Pd3In2Bi2 (C2/m)

Pd3In2Bi2 was built from Ni3In2Bi2 (C2/m; itself made from Ni3Sn4 by substitution) by replacing Ni by Pd.

The geometry is from r2SCAN (VASP, 450 eV cutoff) under symmetry constraints. Values from PBEsol (VASP) and the machine-learned potential SevenNet-0 follow a separate relaxation.

Computing times, on virtual CPUs of a shared Intel Xeon server
Method | k-points | One run
r2SCAN (VASP) | 9×9×7 | not given
r2SCAN (GPAW) | 9×9×7 | 13 min on 8 CPUs
PBEsol (VASP) | 9×9×7 | not given
TPSS (VASP) | 9×9×7 | not given
SevenNet-0 | n/a | under 1 s on 1 CPU
One run is the wall time to compute the 7-atom cell from scratch, at fixed geometry with those k-points, plus any analysis of its bands, orbitals and charges, which differs between methods.

The density of states is a broadened average over interpolated bands, and can be 20% or more from the value at the Fermi level itself.

Property | Method and value
Formation energy (eV/atom) | r2SCAN gives −0.364, PBEsol gives −0.362, SevenNet-0 gives −0.392
Volume per atom (Å³) | r2SCAN gives 22.11, PBEsol gives 21.51, SevenNet-0 gives 22.59
Bulk modulus (GPa) | SevenNet-0 gives 79
Density of states at E_F (states/eV per atom) | r2SCAN gives 0.40, PBEsol gives 0.43

It has no band gap in r2SCAN.

At 0 K, SevenNet-0 finds no imaginary vibration in a supercell of 56 atoms.

The crystal is monoclinic (C2/m). Its primitive cell in extended XYZ format, in Å:
7
Lattice="6.4858 -2.2106 -0.1004 6.4858 2.2106 -0.1004 -1.5136 0 5.4199" pbc="T T T"
Pd 0 0 0
Pd 9.106 0 3.505
Pd 2.352 0 1.714
In 10.385 0 0.831
In 1.073 0 4.388
Bi 6.951 0 1.634
Bi 4.507 0 3.585